Relaxed structures: Al2PAs

In Al2PAs, one Al atom in 32 (site 5 of 8) was replaced by Si, Zn or Sn. All runs used one cell of 64 atoms, in which the atoms and the lattice relaxed.

Al2PAs (P3m1), relaxed in r2SCAN:
{"group": "P3m1", "cell": {"a": 3.936, "c": 25.871}, "sites": [["Al", "1b", "1/3", "2/3", 0.0024], ["Al", "1b", "1/3", "2/3", 0.2524], ["Al", "1b", "1/3", "2/3", 0.5024], ["Al", "1b", "1/3", "2/3", 0.7456], ["Al", "1c", "2/3", "1/3", 0.1238], ["Al", "1c", "2/3", "1/3", 0.3738], ["Al", "1c", "2/3", "1/3", 0.6239], ["Al", "1c", "2/3", "1/3", 0.874], ["As", "1b", "1/3", "2/3", 0.1572], ["As", "1b", "1/3", "2/3", 0.4072], ["As", "1b", "1/3", "2/3", 0.9072], ["As", "1c", "2/3", "1/3", 0.7789], ["P", "1b", "1/3", "2/3", 0.6536], ["P", "1c", "2/3", "1/3", 0.0318], ["P", "1c", "2/3", "1/3", 0.2818], ["P", "1c", "2/3", "1/3", 0.5318]]}

Al2PAs (P3m1), relaxed in PBEsol:
{"group": "P3m1", "cell": {"a": 3.933, "c": 25.82}, "sites": [["Al", "1a", 0, 0, 0.1238], ["Al", "1a", 0, 0, 0.3738], ["Al", "1a", 0, 0, 0.6239], ["Al", "1a", 0, 0, 0.874], ["Al", "1c", "2/3", "1/3", 0.0026], ["Al", "1c", "2/3", "1/3", 0.2526], ["Al", "1c", "2/3", "1/3", 0.5026], ["Al", "1c", "2/3", "1/3", 0.7453], ["As", "1a", 0, 0, 0.7788], ["As", "1c", "2/3", "1/3", 0.1573], ["As", "1c", "2/3", "1/3", 0.4073], ["As", "1c", "2/3", "1/3", 0.9073], ["P", "1a", 0, 0, 0.0317], ["P", "1a", 0, 0, 0.2817], ["P", "1a", 0, 0, 0.5318], ["P", "1c", "2/3", "1/3", 0.6533]]}

Al2PAs (P3m1), relaxed in r2SCAN+rVV10:
{"group": "P3m1", "cell": {"a": 3.928, "c": 25.825}, "sites": [["Al", "1b", "1/3", "2/3", 0.1238], ["Al", "1b", "1/3", "2/3", 0.3738], ["Al", "1b", "1/3", "2/3", 0.6239], ["Al", "1b", "1/3", "2/3", 0.874], ["Al", "1c", "2/3", "1/3", 0.0024], ["Al", "1c", "2/3", "1/3", 0.2524], ["Al", "1c", "2/3", "1/3", 0.5024], ["Al", "1c", "2/3", "1/3", 0.7456], ["As", "1b", "1/3", "2/3", 0.779], ["As", "1c", "2/3", "1/3", 0.1573], ["As", "1c", "2/3", "1/3", 0.4072], ["As", "1c", "2/3", "1/3", 0.9072], ["P", "1b", "1/3", "2/3", 0.0318], ["P", "1b", "1/3", "2/3", 0.2818], ["P", "1b", "1/3", "2/3", 0.5318], ["P", "1c", "2/3", "1/3", 0.6536]]}

Al2PAs (P3m1), relaxed in HSE06:
{"group": "P3m1", "cell": {"a": 3.937, "c": 25.868}, "sites": [["Al", "1b", "1/3", "2/3", 0.2546], ["Al", "1b", "1/3", "2/3", 0.4975], ["Al", "1b", "1/3", "2/3", 0.7474], ["Al", "1b", "1/3", "2/3", 0.9974], ["Al", "1c", "2/3", "1/3", 0.126], ["Al", "1c", "2/3", "1/3", 0.3761], ["Al", "1c", "2/3", "1/3", 0.6262], ["Al", "1c", "2/3", "1/3", 0.8762], ["As", "1b", "1/3", "2/3", 0.0927], ["As", "1b", "1/3", "2/3", 0.5927], ["As", "1b", "1/3", "2/3", 0.8427], ["As", "1c", "2/3", "1/3", 0.2212], ["P", "1b", "1/3", "2/3", 0.3466], ["P", "1c", "2/3", "1/3", 0.4682], ["P", "1c", "2/3", "1/3", 0.7182], ["P", "1c", "2/3", "1/3", 0.9682]]}

Al2PAs (P3m1), relaxed in HISS:
{"group": "P3m1", "cell": {"a": 3.921, "c": 25.786}, "sites": [["Al", "1b", "1/3", "2/3", 0.0025], ["Al", "1b", "1/3", "2/3", 0.2525], ["Al", "1b", "1/3", "2/3", 0.5025], ["Al", "1b", "1/3", "2/3", 0.7455], ["Al", "1c", "2/3", "1/3", 0.1238], ["Al", "1c", "2/3", "1/3", 0.3738], ["Al", "1c", "2/3", "1/3", 0.6239], ["Al", "1c", "2/3", "1/3", 0.874], ["As", "1b", "1/3", "2/3", 0.1572], ["As", "1b", "1/3", "2/3", 0.4072], ["As", "1b", "1/3", "2/3", 0.9072], ["As", "1c", "2/3", "1/3", 0.7789], ["P", "1b", "1/3", "2/3", 0.6535], ["P", "1c", "2/3", "1/3", 0.0318], ["P", "1c", "2/3", "1/3", 0.2818], ["P", "1c", "2/3", "1/3", 0.5318]]}

Si substituting for Al (site 5 of 8) in Al2PAs (P3m1), 1 in 32, spin-polarized, relaxed in r2SCAN:
{"group": "P3m1", "cell": {"a": 7.877, "c": 25.775}, "sites": [["Al", "1a", 0, 0, 0.2553], ["Al", "1a", 0, 0, 0.7471], ["Al", "1a", 0, 0, 0.9976], ["Al", "1c", "2/3", "1/3", 0.1265], ["Al", "1c", "2/3", "1/3", 0.3764], ["Al", "1c", "2/3", "1/3", 0.6261], ["Al", "1c", "2/3", "1/3", 0.8756], ["Al", "3d", 0.0003, 0.5001, 0.2553], ["Al", "3d", 0.0004, 0.5002, 0.7466], ["Al", "3d", 0.1664, 0.3328, 0.3769], ["Al", "3d", 0.1667, 0.3333, 0.1264], ["Al", "3d", 0.1668, 0.3335, 0.8758], ["Al", "3d", 0.1671, 0.3341, 0.6246], ["Al", "3d", 0.5001, 0.0001, 0.9976], ["Al", "3d", 0.5004, 0.0009, 0.4974], ["As", "1a", 0, 0, 0.0931], ["As", "1a", 0, 0, 0.5894], ["As", "1a", 0, 0, 0.8425], ["As", "1c", "2/3", "1/3", 0.222], ["As", "3d", 0.0004, 0.5002, 0.8422], ["As", "3d", 0.1666, 0.3333, 0.2218], ["As", "3d", 0.5001, 0.0001, 0.0931], ["As", "3d", 0.5005, 0.001, 0.5924], ["P", "1a", 0, 0, 0.3477], ["P", "1c", "2/3", "1/3", 0.4685], ["P", "1c", "2/3", "1/3", 0.718], ["P", "1c", "2/3", "1/3", 0.968], ["P", "3d", 0.0006, 0.5003, 0.3477], ["P", "3d", 0.1647, 0.3294, 0.4697], ["P", "3d", 0.166, 0.3321, 0.717], ["P", "3d", 0.1667, 0.3334, 0.9682], ["Si", "1a", 0, 0, 0.4957]]}

Si substituting for Al (site 5 of 8) in Al2PAs (P3m1), 1 in 32, spin-polarized, relaxed in PBEsol:
{"group": "P3m1", "cell": {"a": 7.87, "c": 25.716}, "sites": [["Al", "1a", 0, 0, 0.2556], ["Al", "1a", 0, 0, 0.7469], ["Al", "1a", 0, 0, 0.9974], ["Al", "1c", "2/3", "1/3", 0.1267], ["Al", "1c", "2/3", "1/3", 0.3763], ["Al", "1c", "2/3", "1/3", 0.6261], ["Al", "1c", "2/3", "1/3", 0.8755], ["Al", "3d", 0.0004, 0.5002, 0.2557], ["Al", "3d", 0.0006, 0.5003, 0.7464], ["Al", "3d", 0.1663, 0.3326, 0.3769], ["Al", "3d", 0.1667, 0.3334, 0.1265], ["Al", "3d", 0.1668, 0.3336, 0.8759], ["Al", "3d", 0.1671, 0.3341, 0.6245], ["Al", "3d", 0.5001, 0.0002, 0.9974], ["Al", "3d", 0.5005, 0.0011, 0.4971], ["As", "1a", 0, 0, 0.0931], ["As", "1a", 0, 0, 0.5893], ["As", "1a", 0, 0, 0.8424], ["As", "1c", "2/3", "1/3", 0.2222], ["As", "3d", 0.0004, 0.5002, 0.842], ["As", "3d", 0.1666, 0.3333, 0.222], ["As", "3d", 0.5001, 0.0002, 0.0931], ["As", "3d", 0.5006, 0.0011, 0.5922], ["P", "1a", 0, 0, 0.3479], ["P", "1c", "2/3", "1/3", 0.4684], ["P", "1c", "2/3", "1/3", 0.7181], ["P", "1c", "2/3", "1/3", 0.968], ["P", "3d", 0.0007, 0.5004, 0.3481], ["P", "3d", 0.1641, 0.3282, 0.4697], ["P", "3d", 0.166, 0.332, 0.717], ["P", "3d", 0.1667, 0.3334, 0.9683], ["Si", "1a", 0, 0, 0.4957]]}

Si substituting for Al (site 5 of 8) in Al2PAs (P3m1), 1 in 32, spin-polarized, relaxed in r2SCAN+rVV10:
{"group": "P3m1", "cell": {"a": 7.86, "c": 25.727}, "sites": [["Al", "1a", 0, 0, 0.2553], ["Al", "1a", 0, 0, 0.7472], ["Al", "1a", 0, 0, 0.9976], ["Al", "1c", "2/3", "1/3", 0.1266], ["Al", "1c", "2/3", "1/3", 0.3764], ["Al", "1c", "2/3", "1/3", 0.6261], ["Al", "1c", "2/3", "1/3", 0.8755], ["Al", "3d", 0.0003, 0.5001, 0.2553], ["Al", "3d", 0.0004, 0.5002, 0.7466], ["Al", "3d", 0.1664, 0.3328, 0.3769], ["Al", "3d", 0.1667, 0.3333, 0.1264], ["Al", "3d", 0.1668, 0.3336, 0.8759], ["Al", "3d", 0.167, 0.3341, 0.6246], ["Al", "3d", 0.5001, 0.0001, 0.9976], ["Al", "3d", 0.5005, 0.0009, 0.4974], ["As", "1a", 0, 0, 0.0931], ["As", "1a", 0, 0, 0.5893], ["As", "1a", 0, 0, 0.8425], ["As", "1c", "2/3", "1/3", 0.2219], ["As", "3d", 0.0004, 0.5002, 0.8421], ["As", "3d", 0.1666, 0.3333, 0.2218], ["As", "3d", 0.5001, 0.0001, 0.0931], ["As", "3d", 0.5005, 0.001, 0.5924], ["P", "1a", 0, 0, 0.3477], ["P", "1c", "2/3", "1/3", 0.4685], ["P", "1c", "2/3", "1/3", 0.7181], ["P", "1c", "2/3", "1/3", 0.968], ["P", "3d", 0.0006, 0.5003, 0.3477], ["P", "3d", 0.1646, 0.3292, 0.4697], ["P", "3d", 0.166, 0.332, 0.717], ["P", "3d", 0.1667, 0.3334, 0.9682], ["Si", "1a", 0, 0, 0.4957]]}

Si substituting for Al (site 5 of 8) in Al2PAs (P3m1), 1 in 32, spin-polarized, relaxed in HISS:
{"group": "P3m1", "cell": {"a": 7.846, "c": 25.693}, "sites": [["Al", "1a", 0, 0, 0.2556], ["Al", "1a", 0, 0, 0.7471], ["Al", "1a", 0, 0, 0.9976], ["Al", "1c", "2/3", "1/3", 0.1265], ["Al", "1c", "2/3", "1/3", 0.3764], ["Al", "1c", "2/3", "1/3", 0.626], ["Al", "1c", "2/3", "1/3", 0.8756], ["Al", "3d", 0.0002, 0.5001, 0.2553], ["Al", "3d", 0.0004, 0.5002, 0.7466], ["Al", "3d", 0.1666, 0.3333, 0.1264], ["Al", "3d", 0.1668, 0.3335, 0.8759], ["Al", "3d", 0.1668, 0.3336, 0.3769], ["Al", "3d", 0.1668, 0.3337, 0.6246], ["Al", "3d", 0.5, 0.0001, 0.9976], ["Al", "3d", 0.5001, 0.0001, 0.4975], ["As", "1a", 0, 0, 0.0931], ["As", "1a", 0, 0, 0.5892], ["As", "1a", 0, 0, 0.8425], ["As", "1c", "2/3", "1/3", 0.2219], ["As", "3d", 0.0004, 0.5002, 0.8422], ["As", "3d", 0.1666, 0.3331, 0.2219], ["As", "3d", 0.5, 0, 0.0931], ["As", "3d", 0.5004, 0.0007, 0.5925], ["P", "1a", 0, 0, 0.3479], ["P", "1c", "2/3", "1/3", 0.4685], ["P", "1c", "2/3", "1/3", 0.718], ["P", "1c", "2/3", "1/3", 0.968], ["P", "3d", 0.0004, 0.5002, 0.3477], ["P", "3d", 0.165, 0.3299, 0.4696], ["P", "3d", 0.166, 0.3321, 0.717], ["P", "3d", 0.1667, 0.3334, 0.9681], ["Si", "1a", 0, 0, 0.4955]]}

Zn substituting for Al (site 5 of 8) in Al2PAs (P3m1), 1 in 32, relaxed in r2SCAN:
{"group": "P3m1", "cell": {"a": 7.86, "c": 25.936}, "sites": [["Al", "1a", 0, 0, 0.2557], ["Al", "1a", 0, 0, 0.7474], ["Al", "1a", 0, 0, 0.9974], ["Al", "1c", "2/3", "1/3", 0.126], ["Al", "1c", "2/3", "1/3", 0.3766], ["Al", "1c", "2/3", "1/3", 0.626], ["Al", "1c", "2/3", "1/3", 0.8763], ["Al", "3d", 0.0001, 0.5001, 0.9974], ["Al", "3d", 0.0035, 0.5018, 0.4964], ["Al", "3d", 0.1654, 0.3308, 0.6267], ["Al", "3d", 0.1666, 0.3332, 0.8761], ["Al", "3d", 0.1666, 0.3332, 0.1262], ["Al", "3d", 0.1671, 0.3343, 0.3772], ["Al", "3d", 0.5001, 0.0002, 0.7477], ["Al", "3d", 0.5001, 0.0002, 0.2552], ["As", "1a", 0, 0, 0.0924], ["As", "1a", 0, 0, 0.5918], ["As", "1a", 0, 0, 0.8427], ["As", "1c", "2/3", "1/3", 0.2206], ["As", "3d", 0.0002, 0.5001, 0.0925], ["As", "3d", 0.0008, 0.5004, 0.5922], ["As", "3d", 0.1665, 0.333, 0.2208], ["As", "3d", 0.5001, 0.0002, 0.8428], ["P", "1a", 0, 0, 0.3468], ["P", "1c", "2/3", "1/3", 0.4683], ["P", "1c", "2/3", "1/3", 0.7181], ["P", "1c", "2/3", "1/3", 0.9682], ["P", "3d", 0.1664, 0.3328, 0.4681], ["P", "3d", 0.1667, 0.3333, 0.9681], ["P", "3d", 0.167, 0.334, 0.7186], ["P", "3d", 0.5001, 0.0002, 0.3462], ["Zn", "1a", 0, 0, 0.497]]}

Zn substituting for Al (site 5 of 8) in Al2PAs (P3m1), 1 in 32, relaxed in PBEsol:
{"group": "P3m1", "cell": {"a": 7.849, "c": 25.891}, "sites": [["Al", "1a", 0, 0, 0.2562], ["Al", "1a", 0, 0, 0.7471], ["Al", "1a", 0, 0, 0.9971], ["Al", "1c", "2/3", "1/3", 0.1261], ["Al", "1c", "2/3", "1/3", 0.3769], ["Al", "1c", "2/3", "1/3", 0.6258], ["Al", "1c", "2/3", "1/3", 0.8763], ["Al", "3d", 0.0001, 0.5001, 0.9971], ["Al", "3d", 0.0041, 0.502, 0.496], ["Al", "3d", 0.1652, 0.3303, 0.6267], ["Al", "3d", 0.1666, 0.3332, 0.8761], ["Al", "3d", 0.1666, 0.3332, 0.1264], ["Al", "3d", 0.1671, 0.3342, 0.3775], ["Al", "3d", 0.5001, 0.0002, 0.2556], ["Al", "3d", 0.5002, 0.0003, 0.7475], ["As", "1a", 0, 0, 0.0923], ["As", "1a", 0, 0, 0.5911], ["As", "1a", 0, 0, 0.8424], ["As", "1c", "2/3", "1/3", 0.2207], ["As", "3d", 0.0002, 0.5001, 0.0923], ["As", "3d", 0.0011, 0.5005, 0.5919], ["As", "3d", 0.1665, 0.333, 0.221], ["As", "3d", 0.5001, 0.0003, 0.8427], ["P", "1a", 0, 0, 0.3472], ["P", "1c", "2/3", "1/3", 0.4686], ["P", "1c", "2/3", "1/3", 0.718], ["P", "1c", "2/3", "1/3", 0.9682], ["P", "3d", 0.1654, 0.3309, 0.4684], ["P", "3d", 0.1667, 0.3333, 0.968], ["P", "3d", 0.167, 0.334, 0.7186], ["P", "3d", 0.5, 0.0001, 0.3467], ["Zn", "1a", 0, 0, 0.4966]]}

Zn substituting for Al (site 5 of 8) in Al2PAs (P3m1), 1 in 32, relaxed in r2SCAN+rVV10:
{"group": "P3m1", "cell": {"a": 7.842, "c": 25.889}, "sites": [["Al", "1a", 0, 0, 0.2557], ["Al", "1a", 0, 0, 0.7474], ["Al", "1a", 0, 0, 0.9974], ["Al", "1c", "2/3", "1/3", 0.1261], ["Al", "1c", "2/3", "1/3", 0.3766], ["Al", "1c", "2/3", "1/3", 0.626], ["Al", "1c", "2/3", "1/3", 0.8763], ["Al", "3d", 0.0001, 0.5001, 0.9974], ["Al", "3d", 0.0035, 0.5017, 0.4964], ["Al", "3d", 0.1654, 0.3307, 0.6267], ["Al", "3d", 0.1666, 0.3332, 0.8761], ["Al", "3d", 0.1666, 0.3332, 0.1263], ["Al", "3d", 0.1671, 0.3342, 0.3773], ["Al", "3d", 0.5001, 0.0002, 0.7477], ["Al", "3d", 0.5001, 0.0002, 0.2552], ["As", "1a", 0, 0, 0.0924], ["As", "1a", 0, 0, 0.5916], ["As", "1a", 0, 0, 0.8426], ["As", "1c", "2/3", "1/3", 0.2205], ["As", "3d", 0.0002, 0.5001, 0.0924], ["As", "3d", 0.0008, 0.5004, 0.5921], ["As", "3d", 0.1665, 0.333, 0.2208], ["As", "3d", 0.5001, 0.0002, 0.8428], ["P", "1a", 0, 0, 0.3468], ["P", "1c", "2/3", "1/3", 0.4684], ["P", "1c", "2/3", "1/3", 0.7181], ["P", "1c", "2/3", "1/3", 0.9682], ["P", "3d", 0.1662, 0.3324, 0.4682], ["P", "3d", 0.1667, 0.3333, 0.9681], ["P", "3d", 0.167, 0.334, 0.7186], ["P", "3d", 0.5001, 0.0001, 0.3463], ["Zn", "1a", 0, 0, 0.497]]}

Zn substituting for Al (site 5 of 8) in Al2PAs (P3m1), 1 in 32, relaxed in HSE06:
{"group": "P3m1", "cell": {"a": 7.863, "c": 25.934}, "sites": [["Al", "1a", 0, 0, 0.2556], ["Al", "1a", 0, 0, 0.7475], ["Al", "1a", 0, 0, 0.9974], ["Al", "1c", "2/3", "1/3", 0.126], ["Al", "1c", "2/3", "1/3", 0.3763], ["Al", "1c", "2/3", "1/3", 0.6262], ["Al", "1c", "2/3", "1/3", 0.8766], ["Al", "3d", 0.0001, 0.5001, 0.9975], ["Al", "3d", 0.0035, 0.5018, 0.4961], ["Al", "3d", 0.1655, 0.331, 0.627], ["Al", "3d", 0.1666, 0.3332, 0.8764], ["Al", "3d", 0.1666, 0.3332, 0.1262], ["Al", "3d", 0.1673, 0.3346, 0.3768], ["Al", "3d", 0.5001, 0.0003, 0.7479], ["Al", "3d", 0.5002, 0.0003, 0.255], ["As", "1a", 0, 0, 0.0925], ["As", "1a", 0, 0, 0.5919], ["As", "1a", 0, 0, 0.8427], ["As", "1c", "2/3", "1/3", 0.2206], ["As", "3d", 0.0002, 0.5001, 0.0925], ["As", "3d", 0.0008, 0.5004, 0.592], ["As", "3d", 0.1665, 0.333, 0.2209], ["As", "3d", 0.5001, 0.0003, 0.8429], ["P", "1a", 0, 0, 0.3468], ["P", "1c", "2/3", "1/3", 0.4682], ["P", "1c", "2/3", "1/3", 0.7182], ["P", "1c", "2/3", "1/3", 0.9684], ["P", "3d", 0.1666, 0.3333, 0.9682], ["P", "3d", 0.167, 0.3341, 0.7188], ["P", "3d", 0.1671, 0.3341, 0.4677], ["P", "3d", 0.5002, 0.0003, 0.3462], ["Zn", "1a", 0, 0, 0.4968]]}

Sn substituting for Al (site 5 of 8) in Al2PAs (P3m1), 1 in 32, spin-polarized, relaxed in r2SCAN:
{"group": "P3m1", "cell": {"a": 7.901, "c": 25.912}, "sites": [["Al", "1a", 0, 0, 0.255], ["Al", "1a", 0, 0, 0.7476], ["Al", "1a", 0, 0, 0.9976], ["Al", "1c", "2/3", "1/3", 0.1251], ["Al", "1c", "2/3", "1/3", 0.3752], ["Al", "1c", "2/3", "1/3", 0.6269], ["Al", "1c", "2/3", "1/3", 0.8769], ["Al", "3d", 0.0003, 0.5002, 0.9977], ["Al", "3d", 0.1664, 0.3328, 0.1258], ["Al", "3d", 0.1664, 0.3329, 0.8765], ["Al", "3d", 0.1689, 0.3378, 0.6277], ["Al", "3d", 0.169, 0.338, 0.374], ["Al", "3d", 0.5001, 0.0003, 0.7487], ["Al", "3d", 0.5004, 0.0009, 0.2532], ["Al", "3d", 0.5005, 0.001, 0.4977], ["As", "1a", 0, 0, 0.0927], ["As", "1a", 0, 0, 0.5992], ["As", "1a", 0, 0, 0.8429], ["As", "1c", "2/3", "1/3", 0.2199], ["As", "3d", 0.0006, 0.5003, 0.0927], ["As", "3d", 0.1662, 0.3324, 0.2208], ["As", "3d", 0.5002, 0.0004, 0.8437], ["As", "3d", 0.5002, 0.0005, 0.593], ["P", "1a", 0, 0, 0.3475], ["P", "1c", "2/3", "1/3", 0.4678], ["P", "1c", "2/3", "1/3", 0.7189], ["P", "1c", "2/3", "1/3", 0.9688], ["P", "3d", 0.1666, 0.3332, 0.9684], ["P", "3d", 0.1675, 0.3349, 0.7194], ["P", "3d", 0.1789, 0.3578, 0.4654], ["P", "3d", 0.5009, 0.0018, 0.345], ["Sn", "1a", 0, 0, 0.4963]]}

Sn substituting for Al (site 5 of 8) in Al2PAs (P3m1), 1 in 32, spin-polarized, relaxed in PBEsol:
{"group": "P3m1", "cell": {"a": 7.893, "c": 25.848}, "sites": [["Al", "1a", 0, 0, 0.2555], ["Al", "1a", 0, 0, 0.7472], ["Al", "1a", 0, 0, 0.9974], ["Al", "1c", "2/3", "1/3", 0.1251], ["Al", "1c", "2/3", "1/3", 0.3751], ["Al", "1c", "2/3", "1/3", 0.6271], ["Al", "1c", "2/3", "1/3", 0.877], ["Al", "3d", 0.0004, 0.5002, 0.9975], ["Al", "3d", 0.1663, 0.3327, 0.8765], ["Al", "3d", 0.1664, 0.3328, 0.1259], ["Al", "3d", 0.169, 0.3379, 0.3739], ["Al", "3d", 0.1691, 0.3382, 0.6276], ["Al", "3d", 0.5001, 0.0003, 0.7485], ["Al", "3d", 0.5005, 0.001, 0.2535], ["Al", "3d", 0.5009, 0.0018, 0.4976], ["As", "1a", 0, 0, 0.0926], ["As", "1a", 0, 0, 0.5989], ["As", "1a", 0, 0, 0.8427], ["As", "1c", "2/3", "1/3", 0.22], ["As", "3d", 0.0008, 0.5004, 0.0927], ["As", "3d", 0.1661, 0.3322, 0.2211], ["As", "3d", 0.5002, 0.0003, 0.8436], ["As", "3d", 0.5004, 0.0008, 0.5929], ["P", "1a", 0, 0, 0.3479], ["P", "1c", "2/3", "1/3", 0.4678], ["P", "1c", "2/3", "1/3", 0.7191], ["P", "1c", "2/3", "1/3", 0.9689], ["P", "3d", 0.1666, 0.3332, 0.9685], ["P", "3d", 0.1675, 0.3349, 0.7194], ["P", "3d", 0.1787, 0.3574, 0.4656], ["P", "3d", 0.501, 0.002, 0.3453], ["Sn", "1a", 0, 0, 0.4961]]}

Sn substituting for Al (site 5 of 8) in Al2PAs (P3m1), 1 in 32, spin-polarized, relaxed in r2SCAN+rVV10:
{"group": "P3m1", "cell": {"a": 7.884, "c": 25.86}, "sites": [["Al", "1a", 0, 0, 0.2551], ["Al", "1a", 0, 0, 0.7476], ["Al", "1a", 0, 0, 0.9976], ["Al", "1c", "2/3", "1/3", 0.1251], ["Al", "1c", "2/3", "1/3", 0.3752], ["Al", "1c", "2/3", "1/3", 0.6269], ["Al", "1c", "2/3", "1/3", 0.8769], ["Al", "3d", 0.0004, 0.5002, 0.9977], ["Al", "3d", 0.1664, 0.3328, 0.1259], ["Al", "3d", 0.1664, 0.3328, 0.8765], ["Al", "3d", 0.1689, 0.3378, 0.6276], ["Al", "3d", 0.169, 0.3379, 0.374], ["Al", "3d", 0.5001, 0.0003, 0.7487], ["Al", "3d", 0.5005, 0.0009, 0.2533], ["Al", "3d", 0.5007, 0.0013, 0.4977], ["As", "1a", 0, 0, 0.0927], ["As", "1a", 0, 0, 0.599], ["As", "1a", 0, 0, 0.8429], ["As", "1c", "2/3", "1/3", 0.2198], ["As", "3d", 0.0007, 0.5003, 0.0927], ["As", "3d", 0.1662, 0.3323, 0.2209], ["As", "3d", 0.5002, 0.0004, 0.8436], ["As", "3d", 0.5003, 0.0006, 0.593], ["P", "1a", 0, 0, 0.3476], ["P", "1c", "2/3", "1/3", 0.4678], ["P", "1c", "2/3", "1/3", 0.719], ["P", "1c", "2/3", "1/3", 0.9688], ["P", "3d", 0.1666, 0.3332, 0.9684], ["P", "3d", 0.1674, 0.3349, 0.7194], ["P", "3d", 0.1788, 0.3576, 0.4655], ["P", "3d", 0.5009, 0.0019, 0.345], ["Sn", "1a", 0, 0, 0.4963]]}

Sn substituting for Al (site 5 of 8) in Al2PAs (P3m1), 1 in 32, spin-polarized, relaxed in HISS:
{"group": "P3m1", "cell": {"a": 7.871, "c": 25.813}, "sites": [["Al", "1a", 0, 0, 0.2553], ["Al", "1a", 0, 0, 0.7475], ["Al", "1a", 0, 0, 0.9975], ["Al", "1c", "2/3", "1/3", 0.1252], ["Al", "1c", "2/3", "1/3", 0.3752], ["Al", "1c", "2/3", "1/3", 0.6269], ["Al", "1c", "2/3", "1/3", 0.8769], ["Al", "3d", 0.0003, 0.5002, 0.9976], ["Al", "3d", 0.1664, 0.3328, 0.1259], ["Al", "3d", 0.1665, 0.3329, 0.8765], ["Al", "3d", 0.1687, 0.3375, 0.6275], ["Al", "3d", 0.1692, 0.3383, 0.3742], ["Al", "3d", 0.5001, 0.0002, 0.7485], ["Al", "3d", 0.5004, 0.0009, 0.2534], ["Al", "3d", 0.5005, 0.0009, 0.4977], ["As", "1a", 0, 0, 0.0927], ["As", "1a", 0, 0, 0.5983], ["As", "1a", 0, 0, 0.8429], ["As", "1c", "2/3", "1/3", 0.22], ["As", "3d", 0.0006, 0.5003, 0.0928], ["As", "3d", 0.1662, 0.3323, 0.221], ["As", "3d", 0.5002, 0.0003, 0.8435], ["As", "3d", 0.5002, 0.0004, 0.593], ["P", "1a", 0, 0, 0.3477], ["P", "1c", "2/3", "1/3", 0.4678], ["P", "1c", "2/3", "1/3", 0.7189], ["P", "1c", "2/3", "1/3", 0.9687], ["P", "3d", 0.1666, 0.3332, 0.9684], ["P", "3d", 0.1673, 0.3347, 0.7193], ["P", "3d", 0.1784, 0.3569, 0.4657], ["P", "3d", 0.5009, 0.0018, 0.3452], ["Sn", "1a", 0, 0, 0.4959]]}
